Mo4S7Se (P3m1)

The starting structure is that of MoS2 (P6_3/mmc), with 1/8 of the S replaced by Se in one ordered arrangement.

How was it computed?
Structure relaxed by PBE+D3(BJ) in the program VASP. Also run on that structure: the hybrid HSE06@PBE (GPAW) and SCAN (VASP).

Computing times, on virtual CPUs of a shared server
Method | k-points | One run
PBE+D3(BJ) (VASP) | 12×12×2 | not given
SCAN (VASP) | 12×12×2 | not given
HSE06@PBE (GPAW) | 7×7×1 | 3.9 min on 4 CPUs
One run is the wall time to compute the 12-atom cell from scratch, at fixed geometry with those k-points, plus any analysis of its bands, orbitals and charges, which differs between methods.

The HSE06@PBE k-mesh misses a band edge, which was reached by a step of 0.14 eV along the PBE+D3(BJ) bands. The formation energy's elemental references include the S8 molecule. In PBE+D3(BJ), the conduction edge lies off the points of symmetry and was only roughly located, which at times puts the electron mass 10% or more off.

Where are the atoms?
The crystal is trigonal (P3m1). Its primitive cell in fractional coordinates:
a, b, c = 3.163, 3.163, 24.301 Å; α, β, γ = 90°, 90°, 120°
S 0 0 0.3069
S 0.6667 0.3333 0.1877
S 0.6667 0.3333 0.0593
S 0 0 0.8115
S 0.6667 0.3333 0.692
S 0 0 0.9399
S 0.6667 0.3333 0.5636
Se 0 0 0.4418
Mo 0 0 0.1235
Mo 0.6667 0.3333 0.3706
Mo 0 0 0.6277
Mo 0.6667 0.3333 0.8756

What does the calculation predict?
Property | Method and value
Band gap (eV) | PBE+D3(BJ) gives 0.62, HSE06@PBE gives 1.10, SCAN gives 0.71
Formation energy (eV/atom) | PBE+D3(BJ) gives −0.962
Volume per atom (Å³) | PBE+D3(BJ) gives 17.55
Harmonic-mean electron mass (m_e) | PBE+D3(BJ) gives 0.646
Harmonic-mean hole mass (m_e) | PBE+D3(BJ) gives 0.95

In PBE+D3(BJ) the gap is indirect; the valence edge is mainly Mo d and S p; the conduction edge is mainly Mo d. The tight-binding model GFN1-xTB disagrees on the harmonic-mean electron mass, giving 0.808 m_e.